Relaxed structures: In2AlSbAs2

One point defect at a time was put into In2AlSbAs2: Sb-on-Al antisite; Sb vacancy; Al-on-Sb antisite. The perfect cell has 24 atoms. Its lattice was held, and the atoms relaxed.

A neutral Sb-on-Al antisite in In2AlSbAs2 (P3m1), 24-atom cell, relaxed in PBEsol (VASP):
{"group": "P3m1", "cell": {"a": 8.622, "c": 10.589}, "sites": [["Al", "3d", 0.3286, 0.1643, 0.2459], ["As", "1a", 0, 0, 0.3152], ["As", "1b", "1/3", "2/3", 0.0181], ["As", "3d", 0.331, 0.1655, 0.0155], ["As", "3d", 0.5175, 0.035, 0.3149], ["In", "1a", 0, 0, 0.5649], ["In", "1c", "2/3", "1/3", 0.9415], ["In", "3d", 0.1663, 0.3327, 0.9316], ["In", "3d", 0.5038, 0.0075, 0.5626], ["Sb", "1b", "1/3", "2/3", 0.271], ["Sb", "1c", "2/3", "1/3", 0.6788], ["Sb", "3d", 0.1685, 0.3369, 0.6663]]}

A neutral Sb vacancy in In2AlSbAs2 (P3m1), 24-atom cell, spin-polarized, relaxed in PBEsol (VASP):
{"group": "P3m1", "cell": {"a": 8.622, "c": 10.589}, "sites": [["Al", "1a", 0, 0, 0.261], ["Al", "3d", 0.5015, 0.0029, 0.2478], ["As", "1a", 0, 0, 0.0253], ["As", "1c", "2/3", "1/3", 0.3205], ["As", "3d", 0.1695, 0.3391, 0.3148], ["As", "3d", 0.5061, 0.0123, 0.0126], ["In", "1b", "1/3", "2/3", 0.9825], ["In", "1c", "2/3", "1/3", 0.578], ["In", "3d", 0.201, 0.4021, 0.5674], ["In", "3d", 0.3229, 0.1615, 0.9218], ["Sb", "3d", 0.3141, 0.157, 0.6563]]}

A neutral Al-on-Sb antisite in In2AlSbAs2 (P3m1), 24-atom cell, relaxed in PBEsol (VASP):
{"group": "P3m1", "cell": {"a": 8.622, "c": 10.589}, "sites": [["Al", "1a", 0, 0, 0.6841], ["Al", "1c", "2/3", "1/3", 0.2489], ["Al", "3d", 0.1681, 0.3363, 0.2502], ["As", "1b", "1/3", "2/3", 0.3198], ["As", "1c", "2/3", "1/3", 0.0176], ["As", "3d", 0.1663, 0.3325, 0.0193], ["As", "3d", 0.3336, 0.1668, 0.3101], ["In", "1a", 0, 0, 0.9305], ["In", "1b", "1/3", "2/3", 0.5703], ["In", "3d", 0.0017, 0.5008, 0.9364], ["In", "3d", 0.312, 0.156, 0.5574], ["Sb", "3d", 0.5042, 0.0083, 0.6695]]}
